Relaxed structures: Na2WO4

In Na2WO4, a fraction x of the W atoms was replaced by Mo. Every composition used one cell of 14 atoms with 2 of these sites, and the atoms and the lattice relaxed.

Na2WO4 (Fd-3m), relaxed in r2SCAN+rVV10 (our DFT code):
{"group": "Fd-3m", "origin": 2, "cell": {"a": 9.036}, "sites": [["Na", "16d", 0, 0, 0.5], ["O", "32e", 0.011, 0.011, 0.239], ["W", "8a", 0.125, 0.125, 0.125]]}

Na2WO4 (Fd-3m), relaxed in optB88-vdW (SIESTA):
{"group": "Fd-3m", "origin": 2, "cell": {"a": 9.161}, "sites": [["Na", "16d", 0, 0, 0.5], ["O", "32e", 0.011, 0.011, 0.239], ["W", "8a", 0.125, 0.125, 0.125]]}

Na4MoWO8 (F-43m), relaxed in r2SCAN (our DFT code):
{"group": "F-43m", "cell": {"a": 9.078}, "sites": [["Mo", "4c", 0.25, 0.25, 0.25], ["Na", "16e", 0.1253, 0.1253, 0.8747], ["O", "16e", 0.1135, 0.1135, 0.6135], ["O", "16e", 0.1372, 0.1372, 0.1372], ["W", "4b", 0, 0, 0.5]]}

Na4MoWO8 (F-43m), relaxed in r2SCAN+rVV10 (our DFT code):
{"group": "F-43m", "cell": {"a": 9.026}, "sites": [["Mo", "4c", 0.25, 0.25, 0.25], ["Na", "16e", 0.1253, 0.1253, 0.8747], ["O", "16e", 0.1141, 0.1141, 0.6141], ["O", "16e", 0.1366, 0.1366, 0.1366], ["W", "4b", 0, 0, 0.5]]}

Na4MoWO8 (F-43m), relaxed in optB88-vdW (SIESTA):
{"group": "F-43m", "cell": {"a": 9.149}, "sites": [["Mo", "4c", 0.25, 0.25, 0.25], ["Na", "16e", 0.1253, 0.1253, 0.8747], ["O", "16e", 0.1141, 0.1141, 0.6141], ["O", "16e", 0.1365, 0.1365, 0.1365], ["W", "4b", 0, 0, 0.5]]}

Na2MoO4 (Fd-3m), relaxed in r2SCAN+rVV10 (our DFT code):
{"group": "Fd-3m", "origin": 2, "cell": {"a": 9.016}, "sites": [["Mo", "8a", 0.125, 0.125, 0.125], ["Na", "16d", 0, 0, 0.5], ["O", "32e", 0.0115, 0.0115, 0.2385]]}
